Relaxed structures: Ag3PSe4

In Ag3PSe4, every Ag atom was replaced by Li, Na or Au. Each began in the structure of Ag3PSe4, and the atoms and the lattice relaxed within its symmetry.

Na3PSe4 (Pmn21), relaxed in r2SCAN:
{"group": "Pmn2_1", "cell": {"a": 8.865, "b": 7.616, "c": 7.099}, "sites": [["Na", "2a", 0, 0.8516, 0.0149], ["Na", "4b", 0.2389, 0.6982, 0.5377], ["P", "2a", 0, 0.1943, 0.5341], ["Se", "2a", 0, 0.193, 0.8444], ["Se", "2a", 0, 0.9242, 0.4215], ["Se", "4b", 0.2046, 0.3331, 0.4361]]}

Na3PSe4 (Pmn21), held on the lattice of Ag3PSe4, relaxed in r2SCAN:
{"group": "Pmn2_1", "cell": {"a": 7.957, "b": 7.342, "c": 6.674}, "sites": [["Na", "2a", 0, 0.6159, 0.1656], ["Na", "4b", 0.2239, 0.8319, 0.5861], ["P", "2a", 0, 0.2371, 0.4964], ["Se", "2a", 0, 0.1329, 0.8038], ["Se", "2a", 0, 0.9919, 0.2961], ["Se", "4b", 0.2182, 0.404, 0.4143]]}

Na3PSe4 (Pmn21), held on the lattice of Ag3PSe4, relaxed in HSE06:
{"group": "Pmn2_1", "cell": {"a": 8.148, "b": 7.219, "c": 6.885}, "sites": [["Na", "2a", 0, 0.6127, 0.1569], ["Na", "4b", 0.2275, 0.8287, 0.5856], ["P", "2a", 0, 0.2409, 0.4988], ["Se", "2a", 0, 0.135, 0.7968], ["Se", "2a", 0, 0.995, 0.3037], ["Se", "4b", 0.2138, 0.409, 0.4176]]}
